Relaxed structures: CsRbNaScF6

One point defect at a time was put into CsRbNaScF6: Na vacancy; Cs-on-Rb antisite. The perfect cell has 40 atoms. Its lattice was held, and the atoms relaxed.

A neutral Na vacancy in CsRbNaScF6 (F-43m), 40-atom cell, spin-polarized, relaxed in PBEsol (Quantum ESPRESSO):
{"group": "P-43m", "cell": {"a": 8.695}, "sites": [["Cs", "4e", 0.2549, 0.2549, 0.2549], ["F", "6f", 0, 0, 0.2322], ["F", "6g", 0.2278, 0.5, 0.5], ["F", "12h", 0, 0.2673, 0.5], ["Na", "3d", 0, 0, 0.5], ["Rb", "4e", 0.2611, 0.2611, 0.7389], ["Sc", "1a", 0, 0, 0], ["Sc", "3c", 0, 0.5, 0.5]]}

A neutral Cs-on-Rb antisite in CsRbNaScF6 (F-43m), 40-atom cell, relaxed in PBEsol (Quantum ESPRESSO):
{"group": "P-43m", "cell": {"a": 8.695}, "sites": [["Cs", "1a", 0, 0, 0], ["Cs", "1b", 0.5, 0.5, 0.5], ["Cs", "3d", 0, 0, 0.5], ["F", "12i", 0.0191, 0.2529, 0.2529], ["F", "12i", 0.2509, 0.2509, 0.4833], ["Na", "4e", 0.2503, 0.2503, 0.7497], ["Rb", "3c", 0, 0.5, 0.5], ["Sc", "4e", 0.2516, 0.2516, 0.2516]]}
